Monoclinic B4Si4Ge4As3P from first principles

This crystal was built from BSi2As (I-42d) by making a 2 + 2 superlattice of Si and Ge (001) planes (on the ordered crystal's own axes), then replacing 25% of the As by P in an ordered pattern.

We optimised the atoms and lattice with plane-wave r2SCAN in VASP, keeping the symmetry. We then ran the hybrid HSE06 (VASP) on the result. For comparison we relaxed it with PBEsol (VASP).

Computing times, on virtual CPUs of a shared Intel Xeon server
Method | k-points | One run
r2SCAN (VASP) | 7×7×3 | not given
r2SCAN (GPAW) | 7×7×3 | 4.6 min on 8 CPUs
PBEsol (VASP) | 7×7×3 | not given
TASK (VASP) | 7×7×3 | not given
HSE06 (VASP) | 4×4×2 | not given
One run is the wall time to compute the 16-atom cell from scratch, at fixed geometry with those k-points, plus any analysis of its bands, orbitals and charges, which differs between methods.

The formation energy's elemental references include orthorhombic P.

Property | Method and value
Band gap (eV) | r2SCAN gives 0.23, HSE06 gives 0.62, PBEsol gives 0.00
Formation energy (eV/atom) | r2SCAN gives −0.042, PBEsol gives −0.013
Volume per atom (Å³) | r2SCAN gives 16.75, PBEsol gives 16.66

The r2SCAN gap is so narrow that the bands may be crossed or inverted.

At 0 K, the machine-learned potential PET-OMat-S finds no imaginary vibration in a supercell of 64 atoms. Its r2SCAN energy of mixing from BSiGeAs and BSiGeP in the P-4 structure is +4 meV/atom.

The crystal is monoclinic (P2). Its primitive cell in POSCAR format:
B4Si4Ge4As3P
1.0
5.1356 -0.0024 0
-0.0024 5.1362 0
0 0 10.1611
B Ge Si P As
4 4 4 1 3
Direct
0 0.5 0.2409
0.5 0 0.7592
0 0 0.0025
0.5 0.5 0.4976
0.7472 0.693 0.3686
0.6872 0.2501 0.6273
0.2528 0.307 0.3686
0.3128 0.7499 0.6273
0.247 0.1906 0.8794
0.1963 0.7562 0.1247
0.753 0.8094 0.8794
0.8037 0.2438 0.1247
0.5 0 0.2438
0 0.5 0.7559
0.5 0.5 0.0014
0 0 0.4989